Relaxed structures: Cu2CdSnSe3Te

The amount of Ni in Cu2CdSnSe3Te was varied, by putting it in place of one Cu atom in cells of 32 and 16 atoms. In each cell the atoms and the lattice relaxed.

Ni substituting for Cu in Cu2CdSnSe3Te (Cm), 12.5% Ni, spin-polarized, relaxed in r2SCAN:
32
Lattice="0.0136 8.3889 0.0279 -8.3936 -4.1884 5.8436 8.4906 4.2277 5.8636" pbc="T T T"
Cu 0.008 1.993 0.02
Sn -2.177 -0.015 2.842
Cd -2.01 4.168 2.834
Sn 2.061 4.217 2.841
Cd 2.212 8.406 2.839
Se -4.194 0.041 4.491
Se 0.071 4.23 4.505
Se 4.277 8.417 4.521
Te -0.002 0.032 4.556
Te -4.202 4.151 4.618
Te 4.235 4.221 4.557
Cu -4.174 -1.974 5.843
Ni -4.134 1.943 5.925
Cu -8.375 2.221 5.867
Cu 0.091 2.239 5.867
Cu 0.066 6.214 5.886
Cu 4.287 6.421 5.878
Cu 4.309 10.402 5.896
Se -2.049 2.209 7.043
Se -6.278 -2.017 7.076
Se 2.189 2.048 7.096
Se -6.26 2.083 7.072
Se -2.048 6.27 7.093
Se 6.389 6.258 7.1
Se 2.177 6.37 7.097
Se 6.407 10.554 7.121
Cd -1.972 0.042 8.632
Sn -2.119 4.229 8.709
Cd 2.231 4.208 8.66
Sn 2.114 8.391 8.733
Se 0.084 0.053 10.337
Te 0.055 4.242 10.425

Ni substituting for Cu in Cu2CdSnSe3Te (Cm), 12.5% Ni, spin-polarized, relaxed in PBEsol:
32
Lattice="-0.0031 8.3156 0.0009 -8.2805 -4.1541 5.8338 8.3623 4.1554 5.8068" pbc="T T T"
Sn -2.179 -0.02 2.828
Cd -2.006 4.141 2.802
Sn 1.995 4.178 2.807
Cd 2.15 8.318 2.772
Te 0.006 0 4.54
Se -4.154 0.073 4.55
Se 0.015 4.154 4.507
Te 4.167 4.158 4.533
Se 4.175 8.31 4.474
Te -4.135 4.11 4.612
Cu -8.265 -2.194 5.843
Cu -4.105 -1.95 5.809
Cu -8.244 2.192 5.843
Cu 0.046 2.185 5.843
Cu 0.055 6.131 5.83
Cu 4.218 6.346 5.822
Cu 4.218 10.278 5.817
Ni -4.105 1.973 5.863
Se -6.183 -2.034 7.027
Se -6.133 2.062 6.982
Se -2.072 2.109 6.975
Se 2.139 2.054 7.021
Se -2.031 6.202 7.02
Se 6.296 6.184 7.018
Se 2.137 6.282 7.025
Se 6.305 10.404 7.006
Cd -1.969 0.007 8.597
Sn -2.113 4.147 8.634
Cd 2.206 4.168 8.613
Sn 2.068 8.322 8.652
Se 0.057 0 10.3
Te 0.05 4.154 10.374

Ni substituting for Cu in Cu2CdSnSe3Te (Cm), 25% Ni, spin-polarized, relaxed in r2SCAN:
16
Lattice="-0.0647 -4.2192 -5.8932 -0.0299 4.1331 -5.8323 8.4453 0.0347 -0.0058" pbc="T T T"
Cd 2.074 -0.078 -8.921
Sn 6.167 -0.053 -8.878
Se 4.141 0 -7.236
Te 8.346 0.018 -7.163
Cu 8.388 -2.186 -5.865
Cu 4.163 -2.012 -5.886
Ni 4.236 1.882 -5.795
Cu 0.001 2.182 -5.841
Se 2.057 -2.056 -4.655
Se 6.274 -2.145 -4.661
Se 6.31 2.152 -4.663
Se 2.112 2.015 -4.631
Cd 6.375 -0.009 -3.069
Sn 2.013 -0.035 -3.016
Se 0.001 0.033 -1.377
Te 4.194 -0.041 -1.269

Ni substituting for Cu in Cu2CdSnSe3Te (Cm), 25% Ni, spin-polarized, relaxed in PBEsol:
16
Lattice="-0.0435 -4.1452 -5.84 -0.0406 4.1404 -5.8365 8.2837 0.0029 -0.0121" pbc="T T T"
Cd 2.072 0 -8.885
Sn 6.036 -0.033 -8.862
Te 8.209 -0.007 -7.13
Se 4.065 0.059 -7.137
Cu 4.11 -1.948 -5.854
Cu -0.031 -2.191 -5.825
Ni 4.12 1.962 -5.836
Cu -0.022 2.17 -5.808
Se 2.108 2.065 -4.693
Se 6.135 2.074 -4.698
Se 6.178 -2.116 -4.635
Se 2.043 -2.027 -4.627
Sn 1.973 0.031 -3.015
Cd 6.248 -0.004 -3.048
Se 8.264 -0.004 -1.339
Te 4.126 -0.04 -1.239
